Relaxed structures from a DFT study of F on N's site in Si2CN4 (Aea2)

They can include metastable forms and reference structures, such as a clean host or a free molecule. Learned potentials proposed many of the starting structures, and made any amorphous part.

A periodic cell (C12FN47Si24, charge +2), relaxed in r2SCAN:
84
Lattice="10.9346 0 0 5.4673 -6.963 -7.2743 5.4673 6.963 -7.2743" pbc="T T T"
C 16.414 -0.007 -14.323
C 10.682 -0.166 -13.909
N 13.475 1.193 -12.094
C 13.644 0.003 -11.981
N 19.306 -1.215 -11.911
C 19.135 -0.02 -11.881
N 13.767 -1.189 -11.849
N 19.009 1.179 -11.823
Si 15.82 -2.735 -9.758
Si 7.682 -4.172 -9.703
Si 13.169 -4.18 -9.724
Si 10.451 -2.856 -9.725
Si 11.478 2.779 -9.718
Si 16.975 2.829 -9.734
Si 14.192 4.127 -9.715
Si 8.764 4.16 -9.711
C 10.957 -0.044 -9.475
N 11.131 1.148 -9.493
N 16.613 1.215 -9.457
N 10.778 -1.235 -9.405
N 16.132 -1.138 -9.353
C 16.373 0.041 -9.446
N 11.655 -3.837 -8.972
N 17.108 -3.631 -8.974
N 8.944 -3.254 -8.974
N 14.359 -3.178 -8.972
N 12.995 3.137 -8.969
N 7.532 3.213 -8.966
N 10.268 3.757 -8.971
N 15.727 3.765 -8.974
Si 11.494 -4.182 -7.289
Si 6.139 -3.457 -7.337
Si 8.857 -2.768 -7.333
Si 14.145 -2.808 -7.309
Si 7.721 2.833 -7.302
Si 13.112 2.778 -7.291
Si 15.836 3.914 -7.306
Si 10.434 4.147 -7.3
N 8.352 -1.172 -7.19
C 8.247 0.03 -7.125
N 11.027 -5.767 -6.98
N 13.699 -1.225 -7.003
C 13.618 -0.023 -7.04
N 8.107 1.219 -7.013
N 13.538 1.177 -7.008
N 16.167 5.717 -7.023
N 10.862 5.755 -7.049
N 8.902 3.831 -6.554
N 13.03 -3.866 -6.547
N 7.562 -3.655 -6.536
N 10.319 -3.136 -6.546
N 15.701 -3.085 -6.517
N 6.193 3.163 -6.534
N 11.62 3.151 -6.534
N 14.352 3.739 -6.532
F 5.194 -5.95 -6.241
Si 13.154 -4.163 -4.856
Si 7.685 -4.123 -4.866
Si 10.431 -2.797 -4.859
Si 11.462 2.813 -4.856
Si 8.737 4.164 -4.878
Si 4.945 -2.789 -4.799
Si 6.032 2.803 -4.848
Si 14.205 4.11 -4.846
N 5.398 -1.199 -4.552
C 5.502 0.002 -4.598
C 10.89 0.023 -4.585
N 5.611 1.199 -4.592
N 10.751 -1.175 -4.549
N 11.012 1.222 -4.548
N 6.159 -3.813 -4.128
N 11.645 -3.775 -4.124
N 3.429 -3.173 -4.115
N 8.912 -3.192 -4.113
N 12.997 3.131 -4.105
N 7.551 3.155 -4.125
N 4.814 3.796 -4.135
N 10.268 3.85 -4.139
N 2.995 -1.16 -2.179
C 2.675 -0.002 -2.153
C 8.235 -0.025 -2.193
N 8.129 1.175 -2.171
N 8.364 -1.223 -2.125
N 2.321 1.153 -2.048

A periodic cell (C12FN47Si24), relaxed in r2SCAN:
84
Lattice="10.9346 0 0 5.4673 -6.963 -7.2743 5.4673 6.963 -7.2743" pbc="T T T"
C 16.402 -0.002 -14.348
C 11.025 -0.569 -13.108
N 13.847 -1.164 -11.867
C 13.726 0.034 -11.911
C 19.092 -0.039 -11.888
N 13.629 1.236 -11.89
N 18.934 1.156 -11.873
N 19.228 -1.238 -11.838
Si 7.666 -4.131 -9.727
Si 13.16 -4.128 -9.729
Si 10.421 -2.831 -9.738
Si 15.861 -2.744 -9.747
Si 11.48 2.803 -9.728
Si 16.938 2.869 -9.717
Si 8.749 4.159 -9.733
Si 14.196 4.178 -9.712
N 10.787 -1.205 -9.487
N 16.138 -1.103 -9.495
C 10.955 -0.012 -9.506
C 16.344 0.081 -9.475
N 11.119 1.181 -9.445
N 16.534 1.268 -9.386
N 11.641 -3.789 -8.979
N 17.122 -3.636 -8.992
N 8.914 -3.197 -8.98
N 14.366 -3.152 -8.976
N 7.52 3.214 -8.974
N 12.998 3.167 -8.979
N 10.26 3.781 -8.983
N 15.733 3.865 -8.963
F 5.618 -5.549 -7.297
Si 11.478 -4.153 -7.304
Si 6.016 -4.018 -7.339
Si 8.759 -2.817 -7.308
Si 14.192 -2.818 -7.295
Si 7.693 2.812 -7.311
Si 13.121 2.801 -7.302
Si 10.407 4.146 -7.307
Si 15.863 4.068 -7.269
N 8.366 -1.195 -7.056
C 8.254 0.004 -7.101
N 8.146 1.204 -7.089
N 11.068 -5.768 -7.048
N 13.77 -1.212 -7.006
C 13.633 -0.015 -7.05
N 13.491 1.181 -7.028
N 10.799 5.764 -7.04
N 5.328 5.67 -6.742
N 7.523 -3.766 -6.556
N 10.268 -3.172 -6.552
N 6.158 3.092 -6.561
N 11.611 3.167 -6.553
N 8.882 3.812 -6.558
N 12.996 -3.817 -6.549
N 15.717 -3.141 -6.547
N 14.343 3.756 -6.545
Si 13.137 -4.172 -4.869
Si 7.693 -4.13 -4.877
Si 4.942 -2.832 -4.865
Si 10.413 -2.802 -4.875
Si 6.019 2.789 -4.866
Si 11.451 2.821 -4.872
Si 14.191 4.118 -4.865
Si 8.736 4.179 -4.883
N 5.312 -1.212 -4.58
N 10.821 -1.185 -4.625
C 5.497 -0.022 -4.6
C 10.918 0.016 -4.638
N 5.684 1.167 -4.554
N 11.009 1.217 -4.591
N 6.168 -3.805 -4.132
N 11.625 -3.777 -4.123
N 3.43 -3.207 -4.126
N 8.891 -3.129 -4.12
N 12.984 3.129 -4.138
N 7.527 3.199 -4.131
N 4.782 3.752 -4.135
N 10.256 3.83 -4.139
N 2.947 -1.166 -2.227
C 2.709 0.015 -2.206
C 8.203 0.019 -2.199
N 8.093 1.217 -2.206
N 8.301 -1.183 -2.135
N 2.469 1.196 -2.132

A periodic cell (C12FN47Si24, charge +1, atomic moments summing to 0.6 μB), relaxed in r2SCAN:
84
Lattice="10.9346 0 0 5.4673 -6.963 -7.2743 5.4673 6.963 -7.2743" pbc="T T T"
C 16.405 -0.014 -14.323
C 10.963 0.001 -14.22
F 10.877 0.817 -13.115
N 13.784 -1.196 -11.894
C 13.684 0.004 -11.922
C 19.115 -0.004 -11.874
N 13.581 1.206 -11.899
N 19.296 -1.195 -11.841
N 18.935 1.187 -11.845
Si 15.834 -2.765 -9.758
Si 7.689 -4.167 -9.724
Si 13.146 -4.157 -9.719
Si 10.422 -2.833 -9.72
Si 11.478 2.793 -9.705
Si 16.927 2.835 -9.718
Si 8.736 4.134 -9.705
Si 14.191 4.156 -9.709
C 10.95 -0.025 -9.465
C 16.385 0.025 -9.47
N 11.125 1.166 -9.46
N 10.774 -1.217 -9.402
N 16.258 -1.177 -9.418
N 16.513 1.219 -9.448
N 11.628 -3.815 -8.97
N 17.084 -3.735 -8.977
N 8.905 -3.206 -8.965
N 14.348 -3.148 -8.975
N 7.51 3.172 -8.966
N 12.993 3.158 -8.963
N 10.253 3.761 -8.97
N 15.715 3.809 -8.968
Si 11.478 -4.173 -7.291
Si 6.097 -3.685 -7.325
Si 8.799 -2.802 -7.303
Si 14.157 -2.808 -7.301
Si 7.668 2.815 -7.293
Si 13.14 2.812 -7.285
Si 10.414 4.133 -7.297
Si 15.855 4.129 -7.293
C 8.164 -0.016 -7.065
N 11.066 -5.778 -7.006
N 8.311 -1.217 -7.035
N 13.847 -1.194 -6.984
C 13.696 0.003 -7.03
N 7.991 1.174 -7.038
N 13.554 1.197 -7.008
N 10.803 5.752 -7.029
N 16.19 5.786 -7.001
N 8.895 3.771 -6.551
N 7.546 -3.776 -6.531
N 12.994 -3.81 -6.538
N 10.279 -3.17 -6.543
N 15.691 -3.182 -6.519
N 6.159 3.206 -6.545
N 11.621 3.157 -6.542
N 14.348 3.796 -6.538
Si 13.129 -4.154 -4.853
Si 10.41 -2.8 -4.863
Si 6.002 2.82 -4.871
Si 11.466 2.818 -4.865
Si 8.718 4.145 -4.883
Si 14.202 4.152 -4.858
Si 7.689 -4.147 -4.831
Si 4.937 -2.818 -4.813
C 5.481 -0.003 -4.658
N 5.351 -1.203 -4.64
N 10.768 -1.176 -4.614
C 10.916 0.019 -4.616
N 5.615 1.193 -4.632
N 11.059 1.215 -4.554
N 6.164 -3.798 -4.109
N 11.619 -3.768 -4.114
N 3.421 -3.184 -4.109
N 8.891 -3.152 -4.115
N 7.52 3.162 -4.12
N 12.986 3.168 -4.113
N 4.786 3.783 -4.119
N 10.246 3.814 -4.14
N 2.934 -1.195 -2.165
N 8.314 -1.197 -2.157
C 2.713 -0.013 -2.186
C 8.209 0.003 -2.189
N 8.105 1.204 -2.152
N 2.483 1.171 -2.138

A periodic cell (C12FN47Si24, charge +2), relaxed in r2SCAN:
84
Lattice="10.9346 0 0 5.4673 -6.963 -7.2743 5.4673 6.963 -7.2743" pbc="T T T"
C 10.882 0.01 -14.303
C 16.418 -0.039 -14.297
N 19.271 -1.171 -11.965
N 13.889 -1.206 -11.892
C 13.625 -0.043 -11.896
C 19.162 0.028 -11.923
N 13.332 1.134 -11.826
N 19.065 1.231 -11.826
F 11.782 3.111 -11.261
Si 13.103 -4.199 -9.742
Si 7.653 -4.117 -9.688
Si 10.393 -2.843 -9.7
Si 15.863 -2.8 -9.708
N 10.971 1.163 -9.667
Si 16.961 2.823 -9.718
Si 14.2 4.105 -9.686
Si 8.77 4.205 -9.744
Si 11.467 2.727 -9.586
C 10.918 -0.043 -9.549
C 16.405 0.011 -9.451
N 10.865 -1.231 -9.398
N 16.16 -1.171 -9.407
N 16.635 1.193 -9.421
N 11.583 -3.865 -8.976
N 14.291 -3.153 -9.014
N 7.548 3.238 -9.001
N 10.292 3.778 -8.993
N 15.722 3.776 -8.967
N 17.067 -3.77 -8.932
N 8.863 -3.126 -8.949
N 13.014 3.042 -8.946
Si 14.152 -2.938 -7.356
Si 5.975 -4.15 -7.256
Si 11.401 -4.198 -7.291
Si 8.71 -2.763 -7.274
Si 13.16 2.741 -7.252
Si 7.7 2.854 -7.324
Si 10.453 4.126 -7.288
Si 15.869 4.149 -7.297
C 8.195 0.033 -7.053
N 8.082 1.23 -7.084
N 5.622 -5.766 -6.965
N 10.988 -5.797 -6.954
N 8.305 -1.167 -6.957
N 13.519 1.027 -6.997
N 10.917 5.718 -7.021
N 16.131 5.788 -7.026
C 13.806 -0.097 -6.746
N 12.934 -3.827 -6.565
N 15.666 -3.177 -6.576
N 6.188 3.225 -6.559
N 8.928 3.797 -6.558
N 7.489 -3.766 -6.503
N 10.221 -3.174 -6.534
N 14.12 -1.29 -6.491
N 11.632 3.078 -6.544
N 14.376 3.692 -6.525
Si 4.332 -2.157 -5.271
Si 7.83 -4.232 -4.924
Si 13.123 -4.154 -4.868
Si 10.404 -2.816 -4.857
Si 6.012 2.902 -4.886
Si 8.768 4.118 -4.878
Si 14.193 4.158 -4.864
Si 11.481 2.792 -4.838
N 5.445 -1.149 -4.569
C 10.932 -0.014 -4.571
C 5.547 0.076 -4.613
N 5.643 1.261 -4.604
N 10.72 -1.201 -4.543
N 11.158 1.168 -4.537
N 3.368 -3.043 -4.181
N 11.606 -3.809 -4.128
N 8.886 -3.226 -4.093
N 7.522 3.185 -4.13
N 12.988 3.191 -4.098
N 4.782 3.83 -4.115
N 10.264 3.771 -4.108
N 8.255 -1.261 -2.158
N 3.037 -1.131 -2.15
C 8.169 -0.055 -2.21
C 2.802 0.053 -2.159
N 8.073 1.15 -2.207
N 2.587 1.237 -2.114

A periodic cell (C12FN47Si24), relaxed in r2SCAN:
84
Lattice="10.9346 0 0 5.4673 -6.963 -7.2743 5.4673 6.963 -7.2743" pbc="T T T"
C 16.502 -0.133 -14.403
C 10.794 0.144 -14.213
N 13.984 -1.274 -11.978
C 13.799 -0.083 -11.985
N 13.644 1.11 -11.98
C 19.121 -0.029 -11.859
N 19.136 -1.236 -11.835
N 19.095 1.178 -11.823
N 10.281 -3.057 -11.315
Si 11.74 2.68 -9.839
Si 13.126 -4.188 -9.731
Si 15.9 -2.876 -9.699
Si 17.01 2.774 -9.673
Si 8.879 4.03 -9.693
Si 14.316 4.137 -9.656
Si 7.657 -4.264 -9.615
Si 10.362 -2.832 -9.602
N 11.425 1.033 -9.575
N 16.226 -1.226 -9.479
C 16.403 -0.033 -9.461
C 11.001 -0.084 -9.427
N 16.565 1.164 -9.388
N 10.573 -1.197 -9.22
N 14.364 -3.255 -9.001
N 7.624 3.079 -8.959
N 10.417 3.577 -9.037
N 11.629 -3.8 -8.938
N 17.088 -3.816 -8.861
N 13.122 3.164 -8.903
N 15.845 3.82 -8.921
N 8.872 -3.315 -8.85
Si 14.078 -2.788 -7.387
N 13.434 -1.221 -7.356
Si 11.464 -4.246 -7.272
Si 7.723 2.757 -7.266
Si 10.542 3.986 -7.345
Si 15.944 4.239 -7.254
Si 5.902 -4.035 -7.151
Si 8.687 -2.916 -7.167
C 13.563 -0.026 -7.217
Si 13.272 2.789 -7.244
N 11.173 -5.896 -7.066
N 10.902 5.632 -7.144
C 8.153 -0.08 -6.974
N 7.892 1.101 -6.95
N 13.687 1.161 -7.035
N 5.278 5.903 -7.015
N 8.395 -1.261 -6.944
N 5.35 -5.612 -6.802
N 15.627 -2.883 -6.595
N 9.028 3.634 -6.559
N 12.986 -3.833 -6.534
N 10.22 -3.338 -6.478
N 11.742 3.076 -6.505
N 6.253 3.312 -6.511
N 14.451 3.791 -6.472
N 7.401 -3.774 -6.339
Si 4.578 -2.206 -5.032
N 4.12 -0.582 -4.97
Si 13.197 -4.179 -4.859
Si 8.839 4.053 -4.891
Si 10.432 -2.923 -4.827
C 4.841 0.391 -4.811
Si 11.552 2.713 -4.832
Si 6.019 2.952 -4.847
Si 14.207 4.136 -4.791
Si 7.639 -4.25 -4.649
N 10.831 -1.294 -4.626
C 11.001 -0.103 -4.633
N 11.167 1.091 -4.585
N 5.54 1.343 -4.601
F 6.023 -2.119 -4.348
N 11.679 -3.861 -4.085
N 3.481 -3.165 -4.134
N 7.552 3.172 -4.122
N 10.323 3.679 -4.096
N 8.931 -3.249 -4.038
N 13.05 3.073 -4.037
C 8.226 -0.032 -2.2
N 7.955 1.14 -2.218
N 3.115 -1.292 -2.063
N 8.489 -1.204 -2.121
C 2.793 -0.126 -2.104
N 2.474 1.041 -2.082

A periodic cell (C12FN47Si24, charge -2), relaxed in r2SCAN:
84
Lattice="10.9346 0 0 5.4673 -6.963 -7.2743 5.4673 6.963 -7.2743" pbc="T T T"
C 21.754 0.044 -14.479
C 16.471 -0.061 -14.371
F 11.203 1.82 -12.363
N 13.944 -1.147 -11.953
C 13.738 0.061 -11.906
N 18.88 1.213 -11.859
N 19.221 -1.173 -11.778
C 19.07 0.026 -11.848
N 13.593 1.245 -11.825
N 10.283 -3.082 -11.32
Si 7.656 -4.201 -9.673
Si 13.135 -4.115 -9.723
Si 15.879 -2.782 -9.707
Si 11.743 2.67 -9.696
Si 16.986 2.877 -9.679
Si 8.893 4.069 -9.732
Si 14.244 4.173 -9.651
Si 10.372 -2.817 -9.619
N 16.191 -1.129 -9.466
C 16.388 0.06 -9.463
N 16.58 1.251 -9.4
N 10.592 -1.186 -9.284
C 11.01 -0.052 -9.235
N 11.4 1.08 -9.095
N 17.102 -3.722 -8.966
N 14.344 -3.152 -8.992
N 7.604 3.165 -8.959
N 10.397 3.653 -8.986
N 11.629 -3.77 -8.925
N 8.881 -3.29 -8.886
N 15.802 3.877 -8.917
N 13.125 3.206 -8.794
N 16.254 -5.757 -7.517
Si 5.902 -4.153 -7.289
Si 11.441 -4.166 -7.25
Si 14.143 -2.78 -7.323
Si 7.726 2.785 -7.276
Si 10.504 4.056 -7.312
Si 8.628 -2.95 -7.195
N 13.604 -1.171 -7.18
Si 13.256 2.827 -7.162
Si 15.942 4.218 -7.234
N 11.136 -5.824 -7.051
N 10.884 5.701 -7.097
N 8.289 -1.274 -6.993
C 8.157 -0.076 -7.031
C 13.66 0.024 -7.028
N 8.021 1.13 -7.022
N 5.381 5.832 -6.894
N 13.709 1.219 -6.833
N 15.656 -3.075 -6.625
N 7.394 -3.887 -6.474
N 12.956 -3.765 -6.524
N 10.178 -3.268 -6.481
N 11.701 3.135 -6.476
N 6.22 3.218 -6.514
N 8.977 3.725 -6.543
N 14.441 3.849 -6.447
Si 5.055 -2.619 -4.955
N 4.781 -0.891 -4.943
Si 8.791 4.201 -4.88
Si 13.152 -4.085 -4.843
Si 10.265 -2.868 -4.807
Si 11.503 2.791 -4.81
Si 6.029 2.907 -4.826
Si 14.227 4.191 -4.782
N 10.647 -1.199 -4.65
C 5.234 0.203 -4.736
Si 7.153 -4.173 -4.631
C 10.881 -0.019 -4.613
N 11.111 1.169 -4.529
N 5.665 1.309 -4.472
N 11.617 -3.72 -4.08
N 3.511 -3.196 -4.138
N 13.034 3.144 -4.078
N 7.549 3.254 -4.111
N 10.293 3.8 -4.107
N 8.752 -3.154 -4.039
C 2.796 -0.069 -2.187
C 8.224 0.03 -2.161
N 2.478 1.098 -2.178
N 8.014 1.215 -2.23
N 3.111 -1.236 -2.141
N 8.428 -1.151 -2.032

A periodic cell (C12FN47Si24, charge -1, atomic moments summing to 0.5 μB), relaxed in r2SCAN:
84
Lattice="10.9346 0 0 5.4673 -6.963 -7.2743 5.4673 6.963 -7.2743" pbc="T T T"
C 16.485 -0.106 -14.332
C 10.801 0.117 -14.24
N 14.187 1.071 -12.303
C 14.072 -0.114 -12.106
C 19.139 -0.015 -11.866
N 13.9 -1.293 -11.845
N 19.158 -1.222 -11.84
N 19.11 1.192 -11.834
Si 11.598 2.711 -9.894
Si 13.122 -4.198 -9.714
Si 15.887 -2.882 -9.692
Si 16.983 2.773 -9.673
Si 8.831 4.061 -9.65
Si 14.268 4.105 -9.703
Si 7.652 -4.228 -9.622
Si 10.373 -2.821 -9.624
N 16.224 -1.234 -9.481
C 16.399 -0.041 -9.467
N 16.566 1.153 -9.395
N 10.599 -1.204 -9.281
C 10.988 -0.056 -9.347
N 11.36 1.086 -9.328
N 14.36 -3.256 -8.985
N 11.628 -3.803 -8.939
N 17.085 -3.803 -8.862
N 8.881 -3.29 -8.877
N 7.58 3.086 -8.939
N 13.037 3.206 -8.941
N 10.326 3.666 -8.937
N 15.792 3.787 -8.927
Si 14.106 -2.781 -7.367
Si 11.486 -4.227 -7.27
N 13.485 -1.205 -7.345
Si 13.201 2.816 -7.291
Si 10.469 4.028 -7.283
Si 15.903 4.212 -7.264
Si 8.709 -2.918 -7.19
C 13.567 -0.003 -7.223
Si 7.693 2.756 -7.25
N 11.245 -5.883 -7.084
Si 5.939 -4.051 -7.148
N 13.647 1.19 -7.057
N 8.404 -1.26 -6.956
C 8.154 -0.081 -6.979
N 10.808 5.672 -6.982
N 16.195 5.876 -7.04
N 7.884 1.099 -6.947
N 5.38 -5.64 -6.835
N 15.65 -2.918 -6.567
N 13.001 -3.809 -6.52
N 10.247 -3.314 -6.496
N 11.697 3.104 -6.494
N 6.206 3.276 -6.508
N 8.965 3.645 -6.504
N 14.398 3.798 -6.493
N 7.463 -3.823 -6.4
Si 4.623 -2.247 -4.994
N 4.129 -0.62 -4.957
Si 13.209 -4.159 -4.843
Si 10.441 -2.927 -4.833
C 4.845 0.355 -4.794
Si 11.533 2.722 -4.829
Si 5.999 2.92 -4.841
Si 8.794 4.055 -4.844
Si 14.194 4.138 -4.809
Si 7.771 -4.441 -4.729
N 10.846 -1.295 -4.634
C 11.014 -0.103 -4.637
N 11.181 1.091 -4.587
N 5.546 1.305 -4.577
F 6.094 -2.09 -4.392
N 11.686 -3.861 -4.082
N 8.952 -3.282 -4.072
N 3.464 -3.138 -4.097
N 7.527 3.139 -4.103
N 10.296 3.664 -4.08
N 4.793 3.876 -4.056
N 13.029 3.101 -4.042
N 8.519 -1.205 -2.205
C 8.248 -0.035 -2.225
N 7.984 1.14 -2.186
C 2.723 -0.095 -2.103
N 2.465 1.085 -2.092
N 2.97 -1.275 -2.049

A periodic cell (C12FN47Si24, charge +1, atomic moments summing to 0.6 μB), relaxed in r2SCAN:
84
Lattice="10.9346 0 0 5.4673 -6.963 -7.2743 5.4673 6.963 -7.2743" pbc="T T T"
C 10.88 0.007 -14.278
C 16.434 -0.049 -14.334
N 19.247 -1.202 -11.953
N 13.862 -1.192 -11.919
C 13.663 -0.016 -11.916
C 19.144 0 -11.947
N 19.048 1.206 -11.887
N 13.443 1.175 -11.849
F 11.802 3.101 -11.271
Si 7.619 -4.161 -9.691
Si 13.114 -4.162 -9.736
Si 10.368 -2.866 -9.707
Si 15.857 -2.79 -9.706
N 11.039 1.131 -9.749
Si 16.958 2.829 -9.713
Si 14.2 4.128 -9.67
Si 8.789 4.17 -9.748
C 10.906 -0.061 -9.573
Si 11.498 2.702 -9.588
N 10.758 -1.237 -9.39
N 16.224 -1.171 -9.43
C 16.422 0.019 -9.444
N 16.626 1.206 -9.396
N 11.583 -3.851 -8.979
N 8.85 -3.194 -8.952
N 14.279 -3.096 -9.019
N 7.548 3.229 -8.995
N 10.298 3.723 -8.989
N 15.731 3.798 -8.963
N 17.043 -3.786 -8.931
N 13.023 3.062 -8.947
Si 14.127 -2.809 -7.353
Si 11.412 -4.192 -7.294
Si 8.699 -2.791 -7.287
Si 13.177 2.616 -7.251
Si 7.699 2.851 -7.317
Si 10.471 4.102 -7.293
Si 15.855 4.138 -7.281
Si 5.936 -4.136 -7.244
C 8.208 0.026 -7.077
N 13.41 0.933 -7.148
N 8.079 1.224 -7.073
N 10.922 5.709 -7.062
N 11.015 -5.806 -6.994
N 8.338 -1.172 -7.023
N 16.133 5.783 -7.003
N 5.623 -5.768 -6.937
N 12.932 -3.796 -6.577
N 15.645 -3.162 -6.578
N 6.187 3.216 -6.551
N 8.932 3.797 -6.561
N 7.463 -3.749 -6.5
N 10.201 -3.204 -6.531
N 11.639 3.068 -6.545
N 14.367 3.664 -6.53
N 14.149 -1.252 -6.426
C 13.922 0.057 -6.403
Si 4.295 -2.12 -5.28
Si 7.84 -4.192 -4.923
Si 13.132 -4.154 -4.888
Si 10.421 -2.82 -4.863
Si 11.46 2.785 -4.851
Si 6.015 2.879 -4.878
Si 8.767 4.132 -4.883
Si 14.175 4.122 -4.877
N 10.81 -1.212 -4.602
C 10.924 -0.011 -4.596
C 5.563 0.056 -4.583
N 5.714 1.239 -4.557
N 5.451 -1.167 -4.53
N 11.033 1.186 -4.521
N 3.38 -3.077 -4.171
N 11.609 -3.828 -4.129
N 8.889 -3.171 -4.092
N 7.523 3.209 -4.129
N 12.97 3.154 -4.1
N 4.768 3.803 -4.119
N 10.264 3.798 -4.112
C 2.786 0.009 -2.163
C 8.194 -0.018 -2.197
N 8.103 1.188 -2.2
N 3.103 -1.155 -2.138
N 8.282 -1.224 -2.139
N 2.487 1.175 -2.123

A periodic cell (C12FN47Si24), relaxed in r2SCAN:
84
Lattice="10.9346 0 0 5.4673 -6.963 -7.2743 5.4673 6.963 -7.2743" pbc="T T T"
C 16.367 0.004 -14.315
C 19.108 0.016 -11.886
N 18.948 1.21 -11.882
N 13.857 -1.207 -11.772
N 19.263 -1.178 -11.823
C 13.669 -0.017 -11.838
N 13.497 1.176 -11.812
Si 7.641 -4.156 -9.705
Si 13.117 -4.137 -9.686
Si 10.372 -2.815 -9.694
Si 15.84 -2.823 -9.713
Si 11.432 2.821 -9.691
Si 16.91 2.798 -9.713
Si 8.689 4.136 -9.692
Si 14.174 4.153 -9.704
N 16.25 -1.211 -9.458
C 16.395 -0.017 -9.488
N 16.544 1.177 -9.453
N 10.7 -1.184 -9.415
C 10.907 0.003 -9.437
N 11.115 1.19 -9.393
N 11.596 -3.779 -8.951
N 17.061 -3.779 -8.959
N 8.858 -3.193 -8.952
N 15.679 3.739 -8.956
N 14.327 -3.147 -8.947
N 7.479 3.153 -8.941
N 12.941 3.216 -8.95
N 10.204 3.778 -8.946
Si 11.444 -4.142 -7.278
Si 5.937 -4.019 -7.276
Si 8.691 -2.865 -7.274
Si 14.15 -2.754 -7.278
Si 7.657 2.76 -7.27
Si 13.11 2.871 -7.276
Si 15.871 4.019 -7.28
Si 10.355 4.149 -7.274
N 13.705 -1.141 -7.056
C 13.627 0.062 -7.057
N 8.116 1.151 -7.053
N 5.598 5.603 -7.062
N 11.112 -5.773 -7.007
F 5.351 -5.474 -7.019
N 8.272 -1.255 -6.978
C 8.191 -0.053 -7.045
N 13.546 1.264 -7
N 10.697 5.779 -7.016
C 6.564 6.282 -6.974
N 7.47 -3.841 -6.522
N 12.953 -3.753 -6.529
N 10.208 -3.2 -6.525
N 15.687 -3.02 -6.524
N 6.111 3.01 -6.52
N 11.592 3.198 -6.527
N 8.842 3.775 -6.518
N 14.337 3.85 -6.531
Si 13.112 -4.128 -4.86
Si 10.366 -2.83 -4.855
Si 11.446 2.813 -4.858
Si 7.633 -4.177 -4.837
Si 4.905 -2.798 -4.823
Si 5.965 2.786 -4.818
Si 8.699 4.132 -4.84
Si 14.175 4.169 -4.841
N 10.729 -1.202 -4.607
C 10.918 -0.012 -4.64
N 11.109 1.178 -4.619
N 5.305 -1.202 -4.461
C 5.438 -0.006 -4.49
N 5.572 1.191 -4.441
N 6.109 -3.815 -4.104
N 11.593 -3.791 -4.108
N 3.386 -3.169 -4.096
N 8.847 -3.176 -4.106
N 7.483 3.161 -4.093
N 12.958 3.182 -4.107
N 4.761 3.806 -4.105
N 10.217 3.758 -4.105
N 2.853 -1.205 -2.182
N 8.42 -1.172 -2.154
C 2.691 -0.012 -2.211
C 8.225 0.017 -2.175
N 2.532 1.182 -2.196
N 8.032 1.206 -2.139

A periodic cell (C12FN47Si24), relaxed in r2SCAN:
84
Lattice="10.9346 0 0 5.4673 -6.963 -7.2743 5.4673 6.963 -7.2743" pbc="T T T"
C 16.389 -0.001 -14.277
C 13.627 -0.004 -11.859
C 19.132 0.018 -11.87
N 13.419 1.183 -11.851
N 13.841 -1.19 -11.8
N 19.252 -1.18 -11.827
N 19.01 1.215 -11.846
Si 7.661 -4.152 -9.659
Si 13.097 -4.174 -9.671
Si 15.841 -2.877 -9.665
Si 10.374 -2.81 -9.667
Si 11.409 2.821 -9.68
Si 16.921 2.751 -9.7
Si 14.166 4.101 -9.686
Si 8.687 4.159 -9.676
C 16.457 -0.08 -9.45
N 16.263 -1.268 -9.389
N 10.775 -1.199 -9.384
C 10.906 -0.001 -9.439
N 16.671 1.104 -9.449
N 11.043 1.195 -9.428
N 17.053 -3.866 -8.905
N 11.58 -3.807 -8.924
N 14.322 -3.213 -8.921
N 8.85 -3.135 -8.917
N 7.464 3.202 -8.914
N 12.92 3.185 -8.932
N 15.642 3.612 -8.936
N 10.192 3.778 -8.922
Si 14.146 -2.778 -7.264
Si 13.09 2.834 -7.258
Si 15.814 4.032 -7.286
Si 10.371 4.146 -7.251
N 16.281 5.697 -7.307
Si 11.445 -4.149 -7.243
Si 5.959 -4.033 -7.205
Si 8.717 -2.79 -7.239
Si 7.644 2.834 -7.241
N 13.664 -1.174 -7.066
C 13.596 0.028 -7.051
C 8.194 0.022 -6.999
N 8.036 1.216 -6.998
N 13.526 1.23 -6.98
N 10.765 5.767 -6.999
N 11.083 -5.771 -6.943
N 8.352 -1.171 -6.934
F 5.509 -5.466 -6.669
N 7.491 -3.755 -6.501
N 12.965 -3.78 -6.502
N 10.227 -3.175 -6.502
N 15.684 -3.016 -6.513
N 6.118 3.164 -6.488
N 11.583 3.172 -6.494
N 8.853 3.812 -6.493
N 14.309 3.808 -6.496
Si 7.616 -4.147 -4.831
Si 13.12 -4.139 -4.83
Si 4.896 -2.765 -4.812
Si 10.372 -2.84 -4.82
Si 5.964 2.832 -4.807
Si 11.444 2.794 -4.821
Si 8.706 4.143 -4.809
Si 14.16 4.163 -4.811
C 10.937 -0.034 -4.57
N 11.124 1.157 -4.572
N 5.271 -1.163 -4.452
N 10.755 -1.225 -4.517
C 5.417 0.03 -4.526
N 5.562 1.224 -4.534
N 6.105 -3.765 -4.079
N 11.588 -3.825 -4.093
N 8.851 -3.204 -4.085
N 3.382 -3.148 -4.081
N 7.481 3.179 -4.068
N 12.941 3.195 -4.06
N 10.212 3.736 -4.065
N 4.75 3.814 -4.076
C 2.797 0.023 -2.187
C 8.196 -0.033 -2.176
N 2.722 1.226 -2.197
N 7.993 1.156 -2.158
N 2.915 -1.174 -2.127
N 8.397 -1.222 -2.141
C 11.279 -0.463 -0.765
